Relaxed structures: TaNb4Mo5

One point defect at a time was put into TaNb4Mo5: Ta-on-Mo antisite (site 3 of 3); Nb-on-Ta antisite. The perfect cell has 40 atoms. Its lattice was held, and the atoms relaxed.

TaNb4Mo5 (P4/mmm), relaxed in r2SCAN+SOC:
{"group": "P4/mmm", "cell": {"a": 3.218, "c": 16.099}, "sites": [["Mo", "1d", 0.5, 0.5, 0.5], ["Mo", "2h", 0.5, 0.5, 0.1001], ["Mo", "2h", 0.5, 0.5, 0.3], ["Nb", "2g", 0, 0, 0.1998], ["Nb", "2g", 0, 0, 0.4], ["Ta", "1a", 0, 0, 0]]}

A neutral Ta-on-Mo antisite (site 3 of 3) in TaNb4Mo5 (P4/mmm), 40-atom cell, relaxed in r2SCAN:
{"group": "I4mm", "cell": {"a": 6.436, "c": 32.192}, "sites": [["Mo", "2a", 0, 0, 0.0002], ["Mo", "2a", 0, 0, 0.1], ["Mo", "2a", 0, 0, 0.2], ["Mo", "2a", 0, 0, 0.3003], ["Mo", "2a", 0, 0, 0.4997], ["Mo", "2a", 0, 0, 0.5999], ["Mo", "2a", 0, 0, 0.6999], ["Mo", "2a", 0, 0, 0.7999], ["Mo", "2a", 0, 0, 0.9], ["Mo", "4b", 0, 0.5, 0.0005], ["Mo", "4b", 0, 0.5, 0.1002], ["Mo", "4b", 0, 0.5, 0.1997], ["Mo", "4b", 0, 0.5, 0.2996], ["Mo", "4b", 0, 0.5, 0.4], ["Nb", "8c", 0.2477, 0.2477, 0.9506], ["Nb", "8c", 0.2478, 0.2478, 0.8493], ["Nb", "8c", 0.2498, 0.2498, 0.5503], ["Nb", "8c", 0.25, 0.25, 0.1501], ["Ta", "2a", 0, 0, 0.4], ["Ta", "8c", 0.2498, 0.2498, 0.2497]]}

A neutral Ta-on-Mo antisite (site 3 of 3) in TaNb4Mo5 (P4/mmm), 40-atom cell, relaxed in PBEsol:
{"group": "I4mm", "cell": {"a": 6.388, "c": 31.954}, "sites": [["Mo", "2a", 0, 0, 0.0002], ["Mo", "2a", 0, 0, 0.1], ["Mo", "2a", 0, 0, 0.1999], ["Mo", "2a", 0, 0, 0.3002], ["Mo", "2a", 0, 0, 0.4999], ["Mo", "2a", 0, 0, 0.5999], ["Mo", "2a", 0, 0, 0.6998], ["Mo", "2a", 0, 0, 0.8], ["Mo", "2a", 0, 0, 0.9001], ["Mo", "4b", 0, 0.5, 0.0004], ["Mo", "4b", 0, 0.5, 0.1001], ["Mo", "4b", 0, 0.5, 0.1997], ["Mo", "4b", 0, 0.5, 0.2997], ["Mo", "4b", 0, 0.5, 0.4001], ["Nb", "8c", 0.248, 0.248, 0.9506], ["Nb", "8c", 0.248, 0.248, 0.8494], ["Nb", "8c", 0.2498, 0.2498, 0.5503], ["Nb", "8c", 0.25, 0.25, 0.15], ["Ta", "2a", 0, 0, 0.4], ["Ta", "8c", 0.2498, 0.2498, 0.2497]]}

A neutral Ta-on-Mo antisite (site 3 of 3) in TaNb4Mo5 (P4/mmm), 40-atom cell, relaxed in r2SCAN+SOC:
{"group": "I4mm", "cell": {"a": 6.435, "c": 32.198}, "sites": [["Mo", "2a", 0, 0, 0.0002], ["Mo", "2a", 0, 0, 0.1], ["Mo", "2a", 0, 0, 0.2], ["Mo", "2a", 0, 0, 0.3003], ["Mo", "2a", 0, 0, 0.4997], ["Mo", "2a", 0, 0, 0.5999], ["Mo", "2a", 0, 0, 0.6999], ["Mo", "2a", 0, 0, 0.7999], ["Mo", "2a", 0, 0, 0.9], ["Mo", "4b", 0, 0.5, 0.0004], ["Mo", "4b", 0, 0.5, 0.1002], ["Mo", "4b", 0, 0.5, 0.1998], ["Mo", "4b", 0, 0.5, 0.2996], ["Mo", "4b", 0, 0.5, 0.4], ["Nb", "8c", 0.2477, 0.2477, 0.9506], ["Nb", "8c", 0.2478, 0.2478, 0.8493], ["Nb", "8c", 0.2498, 0.2498, 0.5503], ["Nb", "8c", 0.25, 0.25, 0.1501], ["Ta", "2a", 0, 0, 0.4], ["Ta", "8c", 0.2498, 0.2498, 0.2497]]}

A neutral Nb-on-Ta antisite in TaNb4Mo5 (P4/mmm), 40-atom cell, relaxed in r2SCAN:
{"group": "I4/mmm", "cell": {"a": 6.436, "c": 32.192}, "sites": [["Mo", "8f", 0.25, 0.25, 0.25], ["Mo", "16m", 0.2499, 0.2499, 0.05], ["Mo", "16m", 0.2499, 0.2499, 0.35], ["Nb", "2a", 0, 0, 0], ["Nb", "4e", 0, 0, 0.1001], ["Nb", "4e", 0, 0, 0.2], ["Nb", "4e", 0, 0, 0.3], ["Nb", "4e", 0, 0, 0.4001], ["Nb", "8g", 0, 0.5, 0.0999], ["Nb", "8g", 0, 0.5, 0.2], ["Ta", "2b", 0, 0, 0.5], ["Ta", "4c", 0, 0.5, 0]]}

A neutral Nb-on-Ta antisite in TaNb4Mo5 (P4/mmm), 40-atom cell, relaxed in PBEsol:
{"group": "I4/mmm", "cell": {"a": 6.388, "c": 31.954}, "sites": [["Mo", "8f", 0.25, 0.25, 0.25], ["Mo", "16m", 0.2498, 0.2498, 0.0501], ["Mo", "16m", 0.2499, 0.2499, 0.35], ["Nb", "2a", 0, 0, 0], ["Nb", "4e", 0, 0, 0.1001], ["Nb", "4e", 0, 0, 0.2], ["Nb", "4e", 0, 0, 0.3], ["Nb", "4e", 0, 0, 0.4001], ["Nb", "8g", 0, 0.5, 0.0999], ["Nb", "8g", 0, 0.5, 0.2], ["Ta", "2b", 0, 0, 0.5], ["Ta", "4c", 0, 0.5, 0]]}

A neutral Nb-on-Ta antisite in TaNb4Mo5 (P4/mmm), 40-atom cell, relaxed in r2SCAN+SOC:
{"group": "I4/mmm", "cell": {"a": 6.435, "c": 32.198}, "sites": [["Mo", "8f", 0.25, 0.25, 0.25], ["Mo", "16m", 0.2499, 0.2499, 0.05], ["Mo", "16m", 0.2499, 0.2499, 0.35], ["Nb", "2a", 0, 0, 0], ["Nb", "4e", 0, 0, 0.1001], ["Nb", "4e", 0, 0, 0.2], ["Nb", "4e", 0, 0, 0.3], ["Nb", "4e", 0, 0, 0.4002], ["Nb", "8g", 0, 0.5, 0.0998], ["Nb", "8g", 0, 0.5, 0.2], ["Ta", "2b", 0, 0, 0.5], ["Ta", "4c", 0, 0.5, 0]]}
